Relaxed structures: VNbC2

Hydrostatic pressure was applied to VNbC2. The atoms and the lattice relaxed at each pressure.

VNbC2 (P-6m2), at 5 GPa, spin-polarized, relaxed in PBE (GPAW):
{"group": "P-6m2", "cell": {"a": 2.943, "c": 5.504}, "sites": [["C", "2h", "1/3", "2/3", 0.2343], ["Nb", "1f", "2/3", "1/3", 0.5], ["V", "1e", "2/3", "1/3", 0]]}

VNbC2 (P-6m2), at 10 GPa, spin-polarized, relaxed in PBE (GPAW):
{"group": "P-6m2", "cell": {"a": 2.924, "c": 5.481}, "sites": [["C", "2h", "1/3", "2/3", 0.234], ["Nb", "1f", "2/3", "1/3", 0.5], ["V", "1e", "2/3", "1/3", 0]]}

VNbC2 (P-6m2), at 15 GPa, spin-polarized, relaxed in PBE (GPAW):
{"group": "P-6m2", "cell": {"a": 2.907, "c": 5.46}, "sites": [["C", "2h", "1/3", "2/3", 0.2338], ["Nb", "1f", "2/3", "1/3", 0.5], ["V", "1e", "2/3", "1/3", 0]]}
